Relaxed structures: Hf2WTi2C5

A uniaxial stress strained Hf2WTi2C5 along [1-100]. Positive strain is tensile. The atoms and the rest of the lattice relaxed, so that the only stress is the imposed one.

Hf2WTi2C5 (R3m), relaxed in LAK (VASP):
{"group": "R3m", "cell": {"a": 3.17, "c": 38.813}, "sites": [["C", "3a", 0, 0, 0.0013], ["C", "3a", 0, 0, 0.1997], ["C", "3a", 0, 0, 0.3992], ["C", "3a", 0, 0, 0.5973], ["C", "3a", 0, 0, 0.8031], ["Hf", "3a", 0, 0, 0.1002], ["Hf", "3a", 0, 0, 0.2993], ["Ti", "3a", 0, 0, 0.6997], ["Ti", "3a", 0, 0, 0.8987], ["W", "3a", 0, 0, 0.5016]]}

Hf2WTi2C5 (R3m), relaxed in PBE (CP2K):
{"group": "R3m", "cell": {"a": 3.155, "c": 38.631}, "sites": [["C", "3a", 0, 0, 0.0013], ["C", "3a", 0, 0, 0.1997], ["C", "3a", 0, 0, 0.3991], ["C", "3a", 0, 0, 0.5973], ["C", "3a", 0, 0, 0.8031], ["Hf", "3a", 0, 0, 0.1001], ["Hf", "3a", 0, 0, 0.2993], ["Ti", "3a", 0, 0, 0.6997], ["Ti", "3a", 0, 0, 0.8987], ["W", "3a", 0, 0, 0.5017]]}

Hf2WTi2C5 (R3m), +0.75% uniaxial strain along [1-100], relaxed in PBEsol (VASP):
{"group": "Cm", "cell": {"a": 5.465, "b": 3.128, "c": 12.894, "beta": 98.06}, "sites": [["C", "2a", 0.1017, 0.5, 0.8036], ["C", "2a", 0.1969, 0, 0.5909], ["C", "2a", 0.2997, 0.5, 0.4], ["C", "2a", 0.403, 0, 0.2085], ["C", "2a", 0.4984, 0.5, 0.9958], ["Hf", "2a", 0.2006, 0.5, 0.102], ["Hf", "2a", 0.4002, 0.5, 0.6999], ["Ti", "2a", 0.1011, 0, 0.3037], ["Ti", "2a", 0.3003, 0, 0.9009], ["W", "2a", 0.4981, 0, 0.4947]]}

Hf2WTi2C5 (R3m), +0.75% uniaxial strain along [1-100], relaxed in PBE (CP2K):
{"group": "Cm", "cell": {"a": 5.507, "b": 3.151, "c": 12.984, "beta": 98.09}, "sites": [["C", "2a", 0.1014, 0.5, 0.8027], ["C", "2a", 0.1968, 0, 0.5907], ["C", "2a", 0.3, 0.5, 0.4009], ["C", "2a", 0.4029, 0, 0.2082], ["C", "2a", 0.4985, 0.5, 0.9962], ["Hf", "2a", 0.2006, 0.5, 0.1022], ["Hf", "2a", 0.4001, 0.5, 0.6997], ["Ti", "2a", 0.1012, 0, 0.3039], ["Ti", "2a", 0.3003, 0, 0.9008], ["W", "2a", 0.4982, 0, 0.4948]]}

Hf2WTi2C5 (R3m), +1.5% uniaxial strain along [1-100], relaxed in PBEsol (VASP):
{"group": "Cm", "cell": {"a": 5.506, "b": 3.124, "c": 12.872, "beta": 98.09}, "sites": [["C", "2a", 0.1021, 0.5, 0.8035], ["C", "2a", 0.1968, 0, 0.5908], ["C", "2a", 0.2995, 0.5, 0.4001], ["C", "2a", 0.4032, 0, 0.2085], ["C", "2a", 0.4981, 0.5, 0.9958], ["Hf", "2a", 0.2005, 0.5, 0.1021], ["Hf", "2a", 0.4003, 0.5, 0.6998], ["Ti", "2a", 0.1011, 0, 0.3038], ["Ti", "2a", 0.3003, 0, 0.9009], ["W", "2a", 0.498, 0, 0.4947]]}

Hf2WTi2C5 (R3m), +1.5% uniaxial strain along [1-100], relaxed in PBE (CP2K):
{"group": "Cm", "cell": {"a": 5.548, "b": 3.147, "c": 12.964, "beta": 98.14}, "sites": [["C", "2a", 0.1019, 0.5, 0.8026], ["C", "2a", 0.1967, 0, 0.5906], ["C", "2a", 0.2998, 0.5, 0.401], ["C", "2a", 0.4031, 0, 0.2081], ["C", "2a", 0.4982, 0.5, 0.9962], ["Hf", "2a", 0.2005, 0.5, 0.1022], ["Hf", "2a", 0.4002, 0.5, 0.6997], ["Ti", "2a", 0.1011, 0, 0.304], ["Ti", "2a", 0.3003, 0, 0.9009], ["W", "2a", 0.4982, 0, 0.4947]]}

Hf2WTi2C5 (R3m), +2.25% uniaxial strain along [1-100], relaxed in PBEsol (VASP):
{"group": "Cm", "cell": {"a": 5.547, "b": 3.12, "c": 12.85, "beta": 98.14}, "sites": [["C", "2a", 0.1026, 0.5, 0.8034], ["C", "2a", 0.1967, 0, 0.5907], ["C", "2a", 0.2992, 0.5, 0.4002], ["C", "2a", 0.4034, 0, 0.2084], ["C", "2a", 0.4979, 0.5, 0.9959], ["Hf", "2a", 0.2005, 0.5, 0.1022], ["Hf", "2a", 0.4005, 0.5, 0.6998], ["Ti", "2a", 0.101, 0, 0.3039], ["Ti", "2a", 0.3003, 0, 0.9009], ["W", "2a", 0.4979, 0, 0.4946]]}

Hf2WTi2C5 (R3m), +2.25% uniaxial strain along [1-100], relaxed in LAK (VASP):
{"group": "Cm", "cell": {"a": 5.615, "b": 3.158, "c": 13.01, "beta": 98.25}, "sites": [["C", "2a", 0.0022, 0, 0.0037], ["C", "2a", 0.0965, 0.5, 0.792], ["C", "2a", 0.1999, 0, 0.5988], ["C", "2a", 0.3034, 0.5, 0.4094], ["C", "2a", 0.3981, 0, 0.1977], ["Hf", "2a", 0.0996, 0, 0.3007], ["Hf", "2a", 0.2995, 0, 0.8976], ["Ti", "2a", 0.2006, 0.5, 0.0991], ["Ti", "2a", 0.3988, 0.5, 0.6958], ["W", "2a", 0.0013, 0.5, 0.5052]]}

Hf2WTi2C5 (R3m), +2.25% uniaxial strain along [1-100], relaxed in PBE (CP2K):
{"group": "Cm", "cell": {"a": 5.588, "b": 3.143, "c": 12.944, "beta": 98.21}, "sites": [["C", "2a", 0.0021, 0, 0.0038], ["C", "2a", 0.0967, 0.5, 0.7919], ["C", "2a", 0.2004, 0, 0.5989], ["C", "2a", 0.3034, 0.5, 0.4095], ["C", "2a", 0.3976, 0, 0.1975], ["Hf", "2a", 0.0997, 0, 0.3004], ["Hf", "2a", 0.2995, 0, 0.8977], ["Ti", "2a", 0.1998, 0.5, 0.0991], ["Ti", "2a", 0.399, 0.5, 0.6959], ["W", "2a", 0.0018, 0.5, 0.5054]]}

Hf2WTi2C5 (R3m), +2.25% uniaxial strain along [1-100], other dimensions held, relaxed in PBEsol (VASP):
{"group": "Cm", "cell": {"a": 5.547, "b": 3.132, "c": 12.924, "beta": 98.22}, "sites": [["C", "2a", 0.002, 0, 0.0041], ["C", "2a", 0.0966, 0.5, 0.7916], ["C", "2a", 0.2007, 0, 0.5996], ["C", "2a", 0.3033, 0.5, 0.4093], ["C", "2a", 0.3975, 0, 0.1968], ["Hf", "2a", 0.0996, 0, 0.3003], ["Hf", "2a", 0.2994, 0, 0.8978], ["Ti", "2a", 0.1997, 0.5, 0.0991], ["Ti", "2a", 0.399, 0.5, 0.6961], ["W", "2a", 0.0021, 0.5, 0.5053]]}

Hf2WTi2C5 (R3m), +2.25% uniaxial strain along [1-100], other dimensions held, relaxed in PBE (CP2K):
{"group": "Cm", "cell": {"a": 5.588, "b": 3.156, "c": 13.011, "beta": 98.23}, "sites": [["C", "2a", 0.002, 0, 0.0037], ["C", "2a", 0.0968, 0.5, 0.792], ["C", "2a", 0.2003, 0, 0.5986], ["C", "2a", 0.3034, 0.5, 0.4095], ["C", "2a", 0.3978, 0, 0.1976], ["Hf", "2a", 0.0997, 0, 0.3004], ["Hf", "2a", 0.2995, 0, 0.8977], ["Ti", "2a", 0.1998, 0.5, 0.0991], ["Ti", "2a", 0.399, 0.5, 0.6959], ["W", "2a", 0.0017, 0.5, 0.5053]]}
